Relaxed structures: MgAu6Zn5

Films of MgAu6Zn5 with (001) faces were cut to different thicknesses. Each has the bulk's composition, and bare surfaces. Indices refer to the conventional cell of the ordered crystal (Immm). On the cubic axes of the simpler crystal in which Mg and Zn aren't told apart, (001) is of the type {110}. The in-plane lattice was held at the bulk's, and all atoms relaxed.

MgAu6Zn5 (Immm), relaxed in PBEsol:
{"group": "Immm", "cell": {"a": 4.421, "b": 6.456, "c": 13.119}, "sites": [["Au", "4h", 0, 0.2382, 0.5], ["Au", "8l", 0, 0.2563, 0.1709], ["Mg", "2a", 0, 0, 0], ["Zn", "2d", 0, 0.5, 0], ["Zn", "4i", 0, 0, 0.3319], ["Zn", "4j", 0, 0.5, 0.3407]]}

The (001) surface of MgAu6Zn5 (Immm), 6.6 Å film, relaxed in r2SCAN:
12
Lattice="4.453 0 0 0 6.4877 0 0 0 17.4882" pbc="T T F"
Zn 0 0 6.391
Au 2.227 1.562 6.512
Au 2.227 4.925 6.512
Zn 0 3.244 6.637
Zn 2.227 0 8.744
Au 0 1.512 8.744
Mg 2.227 3.244 8.744
Au 0 4.976 8.744
Zn 0 3.244 10.851
Au 2.227 1.562 10.977
Au 2.227 4.925 10.977
Zn 0 0 11.097

The (001) surface of MgAu6Zn5 (Immm), 6.6 Å film, relaxed in PBEsol:
12
Lattice="4.4209 0 0 0 6.4552 0 0 0 17.4882" pbc="T T F"
Zn 0 0 6.415
Au 2.21 1.554 6.542
Au 2.21 4.901 6.542
Zn 0 3.228 6.633
Zn 2.21 0 8.744
Au 0 1.506 8.744
Mg 2.21 3.228 8.744
Au 0 4.949 8.744
Au 2.21 1.554 10.947
Zn 0 3.228 10.855
Au 2.21 4.901 10.947
Zn 0 0 11.073

The (001) surface of MgAu6Zn5 (Immm), 13.1 Å film, relaxed in r2SCAN:
24
Lattice="4.453 0 0 0 6.4877 0 0 0 24.0476" pbc="T T F"
Zn 0 0 6.442
Au 2.227 1.58 6.467
Au 2.227 4.908 6.467
Zn 0 3.244 6.573
Mg 2.227 3.244 8.642
Zn 2.227 0 8.653
Au 0 1.533 8.789
Au 0 4.955 8.789
Au 2.227 1.573 10.926
Zn 0 3.244 10.864
Au 2.227 4.914 10.926
Zn 0 0 11.028
Zn 2.227 3.244 13.02
Au 0 1.67 13.121
Au 0 4.817 13.121
Zn 2.227 0 13.184
Au 2.227 1.711 15.258
Au 2.227 4.777 15.258
Mg 0 0 15.405
Zn 0 3.244 15.394
Zn 2.227 0 17.474
Au 0 1.664 17.581
Zn 2.227 3.244 17.605
Au 0 4.824 17.581

The (001) surface of MgAu6Zn5 (Immm), 13.1 Å film, relaxed in PBEsol:
24
Lattice="4.4209 0 0 0 6.4552 0 0 0 24.0476" pbc="T T F"
Zn 0 0 6.464
Au 2.21 1.565 6.519
Au 2.21 4.89 6.519
Zn 0 3.228 6.6
Zn 2.21 0 8.699
Mg 2.21 3.228 8.677
Au 0 1.521 8.792
Au 0 4.934 8.792
Au 2.21 1.566 10.946
Zn 0 3.228 10.859
Au 2.21 4.889 10.946
Zn 0 0 11.017
Zn 2.21 3.228 13.031
Au 0 1.662 13.102
Au 0 4.794 13.102
Zn 2.21 0 13.189
Au 2.21 1.706 15.255
Zn 0 3.228 15.348
Au 2.21 4.749 15.255
Mg 0 0 15.37
Zn 2.21 0 17.448
Au 0 1.662 17.529
Au 0 4.793 17.529
Zn 2.21 3.228 17.584

The (001) surface of MgAu6Zn5 (Immm), 19.7 Å film, relaxed in r2SCAN:
36
Lattice="4.453 0 0 0 6.4877 0 0 0 30.607" pbc="T T F"
Zn 0 0 6.396
Au 2.227 1.567 6.43
Au 2.227 4.92 6.43
Zn 0 3.244 6.532
Zn 2.227 0 8.641
Mg 2.227 3.244 8.594
Au 0 1.537 8.742
Au 0 4.951 8.742
Zn 0 3.244 10.809
Au 2.227 1.595 10.907
Au 2.227 4.893 10.907
Zn 0 0 10.959
Au 0 1.667 13.06
Zn 2.227 3.244 13.063
Au 0 4.821 13.06
Zn 2.227 0 13.174
Mg 0 0 15.304
Au 2.227 1.692 15.304
Zn 0 3.244 15.304
Au 2.227 4.796 15.304
Zn 2.227 0 17.433
Au 0 1.667 17.547
Zn 2.227 3.244 17.544
Au 0 4.821 17.547
Zn 0 0 19.648
Au 2.227 1.595 19.7
Au 2.227 4.893 19.7
Zn 0 3.244 19.798
Au 0 1.537 21.865
Au 0 4.951 21.865
Zn 2.227 0 21.966
Mg 2.227 3.244 22.013
Zn 0 3.244 24.075
Zn 0 0 24.211
Au 2.227 1.567 24.177
Au 2.227 4.92 24.177

The (001) surface of MgAu6Zn5 (Immm), 19.7 Å film, relaxed in PBEsol:
36
Lattice="4.4209 0 0 0 6.4552 0 0 0 30.607" pbc="T T F"
Zn 0 0 6.443
Au 2.21 1.555 6.507
Au 2.21 4.901 6.507
Zn 0 3.228 6.586
Zn 2.21 0 8.704
Mg 2.21 3.228 8.655
Au 0 1.525 8.773
Au 0 4.931 8.773
Zn 0 3.228 10.83
Au 2.21 1.582 10.946
Au 2.21 4.873 10.946
Zn 0 0 10.979
Au 0 1.661 13.069
Zn 2.21 3.228 13.079
Au 0 4.794 13.069
Zn 2.21 0 13.195
Mg 0 0 15.304
Au 2.21 1.691 15.304
Zn 0 3.228 15.304
Au 2.21 4.765 15.304
Zn 2.21 0 17.412
Au 0 1.661 17.538
Zn 2.21 3.228 17.528
Au 0 4.794 17.538
Zn 0 0 19.628
Au 2.21 1.582 19.661
Au 2.21 4.873 19.661
Zn 0 3.228 19.777
Au 0 1.525 21.834
Au 0 4.931 21.834
Zn 2.21 0 21.903
Mg 2.21 3.228 21.952
Zn 0 3.228 24.021
Au 2.21 1.555 24.1
Au 2.21 4.901 24.1
Zn 0 0 24.164
